Relaxed structures from a DFT study of Hf on Ba's site in BaTiO3 (P4mm)

They can include metastable forms and reference structures, such as a clean host or a free molecule. Learned potentials proposed many of the starting structures, and made any amorphous part.

A periodic cell (Ba11HfO36Ti12, charge +2), relaxed in r2SCAN:
60
Lattice="-3.972 -7.944 -4.1134 3.972 -7.944 4.1134 -7.944 3.972 4.1134" pbc="T T T"
Ti -5.868 -6.025 -2.155
Ti -2.111 -9.821 -2.145
O -7.991 -5.939 -1.975
O -3.958 -5.93 -1.983
O -1.957 -3.938 -2
O -5.957 -7.904 -1.892
O -1.966 -7.924 -1.916
O -3.945 -9.934 -1.797
Ba -0.058 -11.963 -0.036
Ba -3.984 -7.927 0.031
Ba -0.022 -7.924 -0.014
Ba -7.968 -3.982 -0.032
Ba -3.975 -3.975 -0.002
Ba -0.027 -3.986 -0.025
O -1.98 -13.962 0.141
O -1.957 -9.931 0.14
O -1.981 -5.954 0.114
O -5.951 -5.948 0.127
O -10.314 -5.685 0.126
O -5.973 -1.973 0.1
O -1.559 -1.658 0.133
O -6.031 -9.95 0.175
Ti -2.035 -5.995 1.945
Ti -6.056 -5.932 1.946
Ti -5.997 -2.002 1.926
Ti -2.017 -9.973 1.963
Ti -5.959 -9.899 1.997
O -7.969 -5.938 2.025
O -1.932 -3.91 2.04
Ti -9.967 -2.04 1.957
O -3.892 -1.952 1.999
Ti -1.927 -1.934 1.958
O -1.975 -11.895 2.118
O -4.015 -9.971 2.11
O 0.046 -9.912 2.139
O -9.889 -7.964 2.056
O -6.035 -7.992 2.128
O -1.981 -7.939 2.119
O -3.945 -5.965 2.107
O 0.072 -6.004 2.094
O -5.955 -3.962 2.095
O -7.912 -1.984 2.108
O -5.976 0.03 2.127
O -7.943 -10.21 2.373
Ba -3.949 -3.953 3.941
Ba 0.047 -7.969 4.075
Ba -3.974 -7.947 4.077
Ba 0.015 -3.984 4.096
Ba -3.979 0.006 4.075
O -6.002 -5.963 4.172
O -1.948 -5.941 4.185
O -5.879 -2.011 4.247
O -5.96 -9.974 4.26
Ti -6.043 -6.039 5.988
Ti -1.895 -6.029 5.999
Ti -6 -1.935 6.084
O -3.978 -5.841 6.18
O -5.773 -4.028 6.307
O -2.173 -4.031 6.345
Hf -4.001 -4.229 7.378

A periodic cell (Ba25HfO78Ti26, charge +2), relaxed in r2SCAN:
130
Lattice="11.9159 3.972 0 0 11.9159 -4.1134 3.972 0 12.3402" pbc="T T T"
Ti 5.919 9.933 -2.169
Ti 9.917 10.001 -2.169
O 1.98 7.951 -2.077
O 3.958 9.935 -2.09
Ti 1.868 10.05 -2.135
O 9.972 11.921 -2.078
O 8.044 13.908 -2.104
Ti 9.989 14.01 -2.145
O 0.026 5.946 -2.012
O 5.974 7.926 -2.01
O 7.988 9.908 -2.018
O 5.991 11.904 -2.017
O 2.004 11.933 -1.893
O 11.931 13.895 -1.819
Ba 3.965 7.952 -0.053
Ba 7.965 11.923 -0.061
Ba 3.961 3.963 -0.021
Ba 7.967 3.963 -0.024
Ba 7.961 7.932 -0.045
Ba 11.92 7.914 -0.021
Ba 3.987 11.913 -0.037
Ba 11.915 11.904 -0.007
O 1.952 1.891 0.136
O 5.959 1.977 0.094
O 5.968 5.946 0.087
O 9.989 5.856 0.129
O 1.991 5.959 0.087
O 2.007 9.922 0.108
O 5.962 9.918 0.075
O 9.944 9.934 0.085
O 9.918 13.905 0.116
Ti 1.92 1.954 1.948
Ti 5.924 1.986 1.933
Ti 2 5.932 1.931
Ti 5.994 5.946 1.924
Ti 9.982 5.907 1.939
Ti 1.988 9.898 1.936
Ti 5.978 9.898 1.913
Ti 9.937 9.895 1.924
Ti 9.936 13.886 1.946
O 4.011 1.974 2.091
O 1.996 3.964 2.083
O 5.979 3.963 2.09
O 3.974 5.954 2.087
O 7.948 5.952 2.084
O 1.991 7.945 2.096
O 5.97 7.939 2.078
O 9.941 7.947 2.075
O 3.99 9.923 2.085
O 7.952 9.925 2.073
O 11.923 9.925 2.098
O 5.977 11.922 2.069
O 9.929 11.925 2.101
O 11.919 13.905 2.099
O 9.939 4 2.221
O 11.926 5.978 2.154
Ba 3.987 7.917 4.049
Ba 7.984 7.914 4.048
Ba 3.986 11.907 3.954
Ba 3.982 3.958 4.057
Ba 7.947 3.973 4.085
Ba 11.915 3.996 4.145
Ba 11.919 7.948 4.086
Ba 7.966 11.906 4.052
Ba 11.902 11.88 4.053
O 1.992 2.009 4.237
O 5.995 1.989 4.202
O 5.964 5.968 4.236
O 5.989 9.926 4.192
O 9.918 9.925 4.245
O 13.914 9.934 4.241
O 9.938 13.895 4.25
O 13.893 13.9 4.195
O 9.937 5.978 4.26
Ti 5.977 1.953 6.035
Ti 6.053 9.856 6.006
Ti 13.828 13.826 6.006
Ti 5.976 5.902 6.066
Ti 13.909 5.932 6.059
Ti 9.931 5.955 6.087
Ti 9.996 9.921 6.082
Ti 13.944 9.871 6.075
Ti 9.902 13.885 6.081
O 3.99 2.004 6.195
O 7.936 1.999 6.234
O 5.962 3.991 6.217
O 9.932 3.984 6.236
O 13.909 3.984 6.204
O 3.974 5.97 6.223
O 7.938 5.981 6.228
O 11.934 5.978 6.245
O 5.939 7.991 6.249
O 9.921 7.967 6.243
O 13.91 7.97 6.231
O 11.913 9.947 6.219
O 3.975 10.05 6.201
O 9.942 11.927 6.232
O 13.931 11.966 6.249
O 11.959 13.931 6.244
O 7.902 9.968 6.255
O 5.772 11.856 6.331
Hf 3.973 11.686 7.375
Ba 3.98 3.977 8.193
Ba 7.94 3.97 8.197
Ba 11.902 3.982 8.186
Ba 7.948 7.941 8.209
Ba 11.921 7.934 8.215
Ba 3.971 7.956 8.191
Ba 7.918 11.908 8.213
Ba 11.913 11.914 8.213
O 5.964 5.942 8.347
O 9.95 9.932 8.332
O 13.912 9.918 8.332
O 5.917 1.942 8.38
O 13.968 5.921 8.373
O 9.924 5.957 8.351
O 5.587 10.222 8.358
O 14.29 14.205 8.357
Ti 5.976 2.021 10.208
Ti 9.876 5.947 10.194
Ti 5.913 6.041 10.182
Ti 13.872 5.993 10.204
O 7.917 1.924 10.337
O 5.905 3.881 10.35
O 9.918 3.951 10.34
O 7.953 5.934 10.336
O 11.976 5.893 10.336
O 13.978 7.871 10.344
O 14.1 3.917 10.434
O 3.985 1.698 10.568

A periodic cell (Ba11HfO36Ti12, charge +2), relaxed in HSE06:
60
Lattice="-3.972 -7.944 -4.1134 3.972 -7.944 4.1134 -7.944 3.972 4.1134" pbc="T T T"
Ti -2.141 -9.797 -2.158
Ti -5.863 -6.048 -2.166
O -8.002 -5.933 -1.973
O -3.957 -5.919 -1.964
O -1.956 -3.933 -2
O -5.95 -7.886 -1.878
O -1.965 -7.918 -1.907
O -3.927 -9.921 -1.786
Ba -0.057 -11.96 -0.057
Ba -7.982 -3.984 -0.061
Ba -3.994 -7.927 0.031
Ba -0.024 -7.926 -0.021
Ba -3.986 -3.984 -0.009
O -1.976 -5.955 0.142
O -5.975 -1.974 0.13
O -1.968 -13.965 0.172
O -6.03 -9.955 0.196
O -1.957 -9.934 0.178
O -5.955 -5.946 0.16
O -10.281 -5.722 0.157
O -1.585 -1.681 0.157
Ti -2.048 -6.019 1.941
Ti -6.088 -5.918 1.943
Ti -9.995 -2.042 1.945
Ti -6.035 -2.004 1.915
Ti -1.95 -1.95 1.936
Ti -2.017 -9.996 1.956
Ti -5.956 -9.885 1.975
O -7.948 -5.932 2.031
O -1.917 -3.885 2.039
O -3.862 -1.946 1.994
O -1.97 -11.876 2.122
O -4.016 -9.972 2.115
O 0.057 -9.911 2.144
O -9.882 -7.976 2.064
O -6.033 -8.005 2.129
O -1.98 -7.926 2.12
O -3.917 -5.959 2.114
O 0.097 -6.005 2.096
O -5.948 -3.96 2.094
O -7.899 -1.987 2.109
O -5.974 0.037 2.118
O -7.939 -10.195 2.364
Ba -3.952 -3.952 3.925
Ba -3.979 -7.95 4.055
Ba 0.049 -7.97 4.055
Ba 0.015 -3.989 4.072
Ba -7.976 -0.014 4.072
Ba -3.984 0.008 4.051
O -6.001 -5.971 4.187
O -1.943 -5.939 4.207
O -5.872 -2.007 4.248
O -5.961 -9.972 4.294
Ti -6.049 -6.051 5.973
Ti -1.886 -6.032 5.992
Ti -6.004 -1.915 6.046
O -3.978 -5.857 6.186
O -5.773 -4.031 6.299
O -2.174 -4.031 6.35
Hf -4.007 -4.213 7.349

A periodic cell (Ba11HfO36Ti12, charge +1, net moment 1 μB), relaxed in HSE06:
60
Lattice="-3.972 -7.944 -4.1134 3.972 -7.944 4.1134 -7.944 3.972 4.1134" pbc="T T T"
Ti -2.118 -9.83 -2.17
Ti -5.86 -6.032 -2.159
O -8.001 -5.909 -1.972
O -3.945 -5.911 -1.966
O -1.954 -3.918 -1.976
O -1.963 -7.928 -1.931
O -5.99 -7.829 -1.872
O -3.874 -9.964 -1.791
Ba -7.979 -3.971 -0.051
Ba -0.046 -11.973 -0.046
Ba -3.98 -7.926 0.005
Ba -3.976 -3.975 -0.013
O -1.983 -5.978 0.127
O -5.951 -5.932 0.149
O -10.248 -5.753 0.133
O -5.996 -1.975 0.124
O -1.513 -1.611 0.127
O -1.972 -13.949 0.158
O -6.046 -9.969 0.161
O -1.931 -9.931 0.164
Ti -2.044 -5.951 1.933
Ti -6.065 -5.916 1.932
Ti -9.952 -2.057 1.944
Ti -5.955 -1.992 1.917
Ti -2.001 -9.957 1.951
Ti -5.958 -9.898 1.961
O -7.945 -5.947 2.035
O -4.015 -1.96 2.022
Ti -1.913 -1.914 1.98
O -1.97 -11.864 2.132
O -4.039 -9.975 2.093
O -9.864 -7.981 2.067
O -6.042 -8.022 2.107
O -1.989 -7.966 2.133
O -3.955 -5.989 2.114
O 0.092 -6.021 2.098
O -5.971 -3.979 2.093
O -1.953 -4.026 2.052
O -7.932 -1.978 2.128
O -5.996 0.05 2.124
O 0.062 -9.906 2.163
O -7.949 -10.201 2.368
Ba -3.968 -3.963 3.929
Ba -3.973 -7.956 4.055
Ba 0.055 -7.958 4.067
Ba 0.026 -3.994 4.082
Ba -7.964 -3.947 4.086
Ba -7.968 -0.009 4.082
Ba -3.994 0.02 4.057
O -6.007 -5.98 4.197
O -1.944 -5.946 4.223
O -5.951 -9.953 4.283
O -5.883 -2.005 4.26
Ti -6.044 -6.049 5.986
Ti -1.888 -6.021 6.011
Ti -6.003 -1.923 6.055
O -3.976 -5.842 6.162
O -5.783 -4.015 6.274
O -2.18 -4.023 6.36
Hf -4.042 -4.226 7.361

A periodic cell (Ba11HfO36Ti12, charge +2), relaxed in DD-RSH-CAM:
60
Lattice="-3.972 -7.944 -4.1134 3.972 -7.944 4.1134 -7.944 3.972 4.1134" pbc="T T T"
Ti -2.139 -9.791 -2.159
Ti -5.863 -6.042 -2.169
O -8.009 -5.939 -1.977
O -3.959 -5.921 -1.968
O -1.961 -3.931 -2.008
O -5.949 -7.885 -1.883
O -1.97 -7.917 -1.912
O -3.929 -9.917 -1.791
Ba -0.06 -11.957 -0.058
Ba -7.979 -3.987 -0.063
Ba -3.997 -7.925 0.033
Ba -0.027 -7.923 -0.025
Ba -3.985 -3.985 -0.008
O -1.975 -5.956 0.149
O -5.974 -1.977 0.131
O -1.967 -13.963 0.179
O -6.028 -9.954 0.218
O -1.966 -9.932 0.186
O -5.958 -5.949 0.172
O -10.275 -5.726 0.169
O -1.588 -1.685 0.16
Ti -2.044 -6.013 1.941
Ti -6.087 -5.919 1.948
Ti -9.997 -2.043 1.94
Ti -6.031 -2.004 1.907
Ti -1.935 -1.936 1.927
Ti -2.018 -9.99 1.956
Ti -5.955 -9.885 1.985
O -7.948 -5.93 2.034
O -1.917 -3.882 2.038
O -3.858 -1.945 1.995
O -1.971 -11.875 2.12
O -4.015 -9.971 2.122
O 0.059 -9.912 2.132
O -9.885 -7.983 2.068
O -6.033 -8.006 2.134
O -1.983 -7.924 2.117
O -3.911 -5.957 2.113
O 0.1 -6.007 2.097
O -5.951 -3.96 2.09
O -7.897 -1.988 2.103
O -5.975 0.035 2.11
O -7.938 -10.201 2.363
Ba -3.948 -3.946 3.914
Ba -3.981 0.005 4.047
Ba -3.979 -7.95 4.054
Ba 0.048 -7.971 4.053
Ba 0.011 -3.986 4.068
Ba -7.975 -0.017 4.071
O -6 -5.969 4.189
O -1.945 -5.942 4.211
O -5.964 -9.974 4.297
O -5.874 -2.009 4.26
Ti -6.051 -6.053 5.966
Ti -1.886 -6.036 5.986
Ti -6.003 -1.914 6.047
O -3.978 -5.859 6.193
O -5.77 -4.039 6.301
O -2.179 -4.041 6.353
Hf -4.007 -4.215 7.341

A periodic cell (Ba11HfO36Ti12, charge +1, net moment 1 μB), relaxed in DD-RSH-CAM:
60
Lattice="-3.972 -7.944 -4.1134 3.972 -7.944 4.1134 -7.944 3.972 4.1134" pbc="T T T"
Ti -2.105 -9.82 -2.179
Ti -5.855 -6.018 -2.165
O -8.011 -5.908 -1.978
O -3.948 -5.909 -1.967
O -1.96 -3.916 -1.975
O -1.966 -7.927 -1.939
O -5.997 -7.806 -1.881
O -3.855 -9.968 -1.804
Ba -7.974 -3.971 -0.051
Ba -3.987 -7.931 0.002
Ba -3.98 -3.976 -0.01
O -1.989 -5.984 0.138
O -10.217 -5.773 0.136
O -5.995 -1.978 0.128
O -1.502 -1.598 0.107
O -1.971 -13.944 0.164
O -6.046 -9.975 0.18
O -1.938 -9.93 0.187
O -5.951 -5.935 0.165
Ti -2.047 -5.951 1.934
Ti -6.063 -5.917 1.937
Ti -9.95 -2.052 1.945
Ti -5.959 -1.996 1.912
Ti -2.007 -9.952 1.959
Ti -5.96 -9.9 1.969
O -7.937 -5.947 2.042
O -4.031 -1.959 2.029
Ti -1.909 -1.905 1.982
O -1.971 -11.857 2.133
O -4.036 -9.98 2.094
O -9.864 -7.992 2.072
O -6.042 -8.026 2.109
O -1.989 -7.971 2.134
O -3.952 -5.99 2.111
O 0.093 -6.021 2.095
O -5.969 -3.98 2.096
O -1.949 -4.047 2.054
O -7.939 -1.979 2.127
O -5.995 0.049 2.114
O 0.062 -9.906 2.164
O -7.947 -10.199 2.36
Ba -3.97 -3.967 3.924
Ba -7.99 -7.996 4.063
Ba -3.974 -7.956 4.056
Ba 0.054 -7.954 4.063
Ba 0.026 -3.998 4.076
Ba -7.965 -3.944 4.082
Ba -7.966 -0.007 4.072
Ba -3.997 0.023 4.056
O -6.007 -5.981 4.205
O -1.946 -5.947 4.223
O -5.95 -9.948 4.296
O -5.886 -2.003 4.267
Ti -6.05 -6.052 5.986
Ti -1.892 -6.022 6.002
Ti -6.003 -1.921 6.053
O -3.977 -5.839 6.162
O -5.779 -4.017 6.263
O -2.184 -4.028 6.365
Hf -4.054 -4.226 7.351
